Relaxed structures: Cs2TaClBr5

In Cs2TaClBr5, one Ta atom in 4 was replaced by V, Nb or Bi. All runs used one cell of 36 atoms, in which the atoms and the lattice relaxed.

Cs2TaClBr5 (I4mm), relaxed in HSE06:
{"group": "I4mm", "cell": {"a": 7.872, "c": 10.669}, "sites": [["Br", "2a", 0, 0, 0.4875], ["Br", "8c", 0.2319, 0.2319, 0.25], ["Cl", "2a", 0, 0, 0.0269], ["Cs", "4b", 0, 0.5, 0], ["Ta", "2a", 0, 0, 0.2486]]}

V substituting for Ta in Cs2TaClBr5 (I4mm), 1 in 4, spin-polarized, relaxed in r2SCAN:
{"group": "I4mm", "cell": {"a": 10.902, "c": 21.365}, "sites": [["Br", "2a", 0, 0, 0.242], ["Br", "2a", 0, 0, 0.7467], ["Br", "4b", 0, 0.5, 0.4935], ["Br", "8d", 0, 0.2345, 0.1238], ["Br", "8d", 0, 0.2399, 0.6261], ["Br", "8d", 0, 0.2645, 0.3724], ["Br", "8d", 0, 0.2651, 0.8775], ["Cl", "2a", 0, 0, 0.0127], ["Cl", "2a", 0, 0, 0.5123], ["Cl", "4b", 0, 0.5, 0.2637], ["Cs", "8c", 0.2336, 0.2336, 0.5046], ["Cs", "8c", 0.2384, 0.2384, 0.7457], ["Ta", "2a", 0, 0, 0.1229], ["Ta", "4b", 0, 0.5, 0.3745], ["V", "2a", 0, 0, 0.6254]]}

V substituting for Ta in Cs2TaClBr5 (I4mm), 1 in 4, spin-polarized, relaxed in PBEsol:
{"group": "I4mm", "cell": {"a": 10.614, "c": 21.193}, "sites": [["Br", "2a", 0, 0, 0.2434], ["Br", "2a", 0, 0, 0.7453], ["Br", "4b", 0, 0.5, 0.4945], ["Br", "8d", 0, 0.2393, 0.124], ["Br", "8d", 0, 0.24, 0.6259], ["Br", "8d", 0, 0.2601, 0.373], ["Br", "8d", 0, 0.2607, 0.8769], ["Cl", "2a", 0, 0, 0.0119], ["Cl", "2a", 0, 0, 0.5132], ["Cl", "4b", 0, 0.5, 0.2628], ["Cs", "8c", 0.2362, 0.2362, 0.5044], ["Cs", "8c", 0.2407, 0.2407, 0.7458], ["Ta", "2a", 0, 0, 0.1233], ["Ta", "4b", 0, 0.5, 0.3746], ["V", "2a", 0, 0, 0.6252]]}

Nb substituting for Ta in Cs2TaClBr5 (I4mm), 1 in 4, relaxed in r2SCAN:
{"group": "I4mm", "cell": {"a": 10.82, "c": 21.497}, "sites": [["Br", "2a", 0, 0, 0.2434], ["Br", "2a", 0, 0, 0.7457], ["Br", "4b", 0, 0.5, 0.4937], ["Br", "8d", 0, 0.2374, 0.1246], ["Br", "8d", 0, 0.241, 0.6253], ["Br", "8d", 0, 0.2624, 0.3743], ["Br", "8d", 0, 0.2626, 0.8757], ["Cl", "2a", 0, 0, 0.013], ["Cl", "2a", 0, 0, 0.5118], ["Cl", "4b", 0, 0.5, 0.2633], ["Cs", "8c", 0.246, 0.246, 0.5013], ["Cs", "8c", 0.2473, 0.2473, 0.7488], ["Nb", "2a", 0, 0, 0.6248], ["Ta", "2a", 0, 0, 0.1241], ["Ta", "4b", 0, 0.5, 0.3745]]}

Nb substituting for Ta in Cs2TaClBr5 (I4mm), 1 in 4, relaxed in PBEsol:
{"group": "I4mm", "cell": {"a": 10.6, "c": 21.179}, "sites": [["Br", "2a", 0, 0, 0.2446], ["Br", "2a", 0, 0, 0.7466], ["Br", "4b", 0, 0.5, 0.495], ["Br", "8d", 0, 0.2407, 0.1247], ["Br", "8d", 0, 0.2434, 0.6253], ["Br", "8d", 0, 0.2592, 0.3743], ["Br", "8d", 0, 0.2593, 0.8757], ["Cl", "2a", 0, 0, 0.0118], ["Cl", "2a", 0, 0, 0.5109], ["Cl", "4b", 0, 0.5, 0.2621], ["Cs", "8c", 0.2461, 0.2461, 0.5012], ["Cs", "8c", 0.2475, 0.2475, 0.7488], ["Nb", "2a", 0, 0, 0.6248], ["Ta", "2a", 0, 0, 0.1241], ["Ta", "4b", 0, 0.5, 0.3745]]}

Nb substituting for Ta in Cs2TaClBr5 (I4mm), 1 in 4, relaxed in HSE06:
{"group": "I4mm", "cell": {"a": 11.149, "c": 21.356}, "sites": [["Br", "2a", 0, 0, 0.2429], ["Br", "2a", 0, 0, 0.7453], ["Br", "4b", 0, 0.5, 0.4934], ["Br", "8d", 0, 0.2303, 0.1246], ["Br", "8d", 0, 0.2364, 0.6254], ["Br", "8d", 0, 0.2694, 0.374], ["Br", "8d", 0, 0.2696, 0.876], ["Cl", "2a", 0, 0, 0.0136], ["Cl", "2a", 0, 0, 0.5124], ["Cl", "4b", 0, 0.5, 0.2638], ["Cs", "8c", 0.2424, 0.2424, 0.5032], ["Cs", "8c", 0.244, 0.244, 0.7469], ["Nb", "2a", 0, 0, 0.6245], ["Ta", "2a", 0, 0, 0.1239], ["Ta", "4b", 0, 0.5, 0.3744]]}

Bi substituting for Ta in Cs2TaClBr5 (I4mm), 1 in 4, relaxed in r2SCAN:
{"group": "I4mm", "cell": {"a": 10.923, "c": 21.701}, "sites": [["Bi", "2a", 0, 0, 0.6258], ["Br", "2a", 0, 0, 0.2417], ["Br", "2a", 0, 0, 0.7574], ["Br", "4b", 0, 0.5, 0.492], ["Br", "8d", 0, 0.2336, 0.1239], ["Br", "8d", 0, 0.2624, 0.6263], ["Br", "8d", 0, 0.2651, 0.3731], ["Br", "8d", 0, 0.2656, 0.8768], ["Cl", "2a", 0, 0, 0.0135], ["Cl", "2a", 0, 0, 0.5004], ["Cl", "4b", 0, 0.5, 0.2649], ["Cs", "8c", 0.2403, 0.2403, 0.5022], ["Cs", "8c", 0.2443, 0.2443, 0.748], ["Ta", "2a", 0, 0, 0.1233], ["Ta", "4b", 0, 0.5, 0.3744]]}

Bi substituting for Ta in Cs2TaClBr5 (I4mm), 1 in 4, relaxed in PBEsol:
{"group": "I4mm", "cell": {"a": 10.722, "c": 21.402}, "sites": [["Bi", "2a", 0, 0, 0.6258], ["Br", "2a", 0, 0, 0.2427], ["Br", "2a", 0, 0, 0.7585], ["Br", "4b", 0, 0.5, 0.4932], ["Br", "8d", 0, 0.2366, 0.1239], ["Br", "8d", 0, 0.2622, 0.373], ["Br", "8d", 0, 0.2628, 0.8769], ["Br", "8d", 0, 0.2654, 0.6264], ["Cl", "2a", 0, 0, 0.0125], ["Cl", "2a", 0, 0, 0.4993], ["Cl", "4b", 0, 0.5, 0.2638], ["Cs", "8c", 0.24, 0.24, 0.5022], ["Cs", "8c", 0.2442, 0.2442, 0.7478], ["Ta", "2a", 0, 0, 0.1233], ["Ta", "4b", 0, 0.5, 0.3744]]}

Bi substituting for Ta in Cs2TaClBr5 (I4mm), 1 in 4, relaxed in HSE06:
{"group": "I4mm", "cell": {"a": 11.187, "c": 21.811}, "sites": [["Bi", "2a", 0, 0, 0.6261], ["Br", "2a", 0, 0, 0.2398], ["Br", "2a", 0, 0, 0.7568], ["Br", "4b", 0, 0.5, 0.4908], ["Br", "8d", 0, 0.2283, 0.1239], ["Br", "8d", 0, 0.2559, 0.6264], ["Br", "8d", 0, 0.2707, 0.3729], ["Br", "8d", 0, 0.2713, 0.8769], ["Cl", "2a", 0, 0, 0.0152], ["Cl", "2a", 0, 0, 0.5018], ["Cl", "4b", 0, 0.5, 0.2661], ["Cs", "8c", 0.2362, 0.2362, 0.5024], ["Cs", "8c", 0.2413, 0.2413, 0.7478], ["Ta", "2a", 0, 0, 0.123], ["Ta", "4b", 0, 0.5, 0.3743]]}
